Tetragonal MnFeCoSi from first principles

The starting structure is that of Fe2NiP (I-4), with the Fe on one of its sites replaced by Mn, P replaced by Si, and Ni replaced by Co.

VASP relaxed the atoms and the lattice in PBE, with PBE PAW potentials (Si, Mn_pv, Fe_pv, Co), a 520 eV cutoff, Gaussian smearing of 0.1 eV and 6×6×6 k-points along the computed cell's own vectors. The spins are collinear and spin–orbit coupling is left out, so no moment has an orbital part. An atom's moment is the part within a sphere round it, so the atoms' moments needn't add up to the cell's. In a test, such moments on V to Ni lay typically 0.2 to 0.4 μB from measured ordered moments. In a test, a search of spin orders like the one below ended with antiparallel spins for three in four known antiferromagnets, and with parallel ones for seven in eight ferromagnets.

Computing times, on virtual CPUs of a shared Intel Xeon server
Method | k-points | Work | Runs | Total CPU time
PBE (VASP) | 6×6×6 | 1 cell of 16 atoms, relaxed | 5 | 7.3 h
A total includes any relaxation, mostly from another method's geometry, and further runs for band edges, spin states, other properties or references, whose cells and meshes can differ.

The PBE formation energy is against the pure elements, each relaxed by the same method, and has no fitted corrections. In a test on known compounds, such values lay typically 0.05 eV per atom from measured enthalpies, and over 0.18 in one case of ten. It doesn't show whether the crystal is stable against other compounds.

Net spin moment of the 16-atom cell: PBE gives 23.71 μB
Formation energy: PBE gives −0.212 eV/atom
Volume: PBE gives 11.93 Å³ per atom

In PBE the state given has parallel spins, and no gap or one of under 0.1 eV. Its spins started with sizes of 4 μB on Mn, 3 μB on Fe and 2.5 μB on Co. The crystal was first relaxed from a start with parallel spins, and two other patterns of signs were then tried at that geometry. The first state is the one given. The nearest other had antiparallel spins that don't cancel, with a net moment of 18.29 μB for this cell, and lay 37 meV per atom of Co, Fe or Mn above it. An order that wasn't tried may lie lower. The relaxation kept the symmetry of the atoms and their starting spins. Any distortions of under 0.02 Å were then averaged out.

The crystal is tetragonal, I-4 (No. 82), with a = 9.096 Å, c = 4.613 Å. These and the sites are of the conventional cell, and the computed one has 16 atoms.

Element | Site | Position | Spin moment in PBE (μB)
Si | 8g | 0.5600, 0.2092, 0.0175 | −0.10
Mn | 8g | 0.0451, 0.6387, 0.0224 | 2.43
Fe | 8g | 0.0736, 0.1105, 0.2261 | 2.47
Co | 8g | 0.3444, 0.2845, 0.2595 | 1.19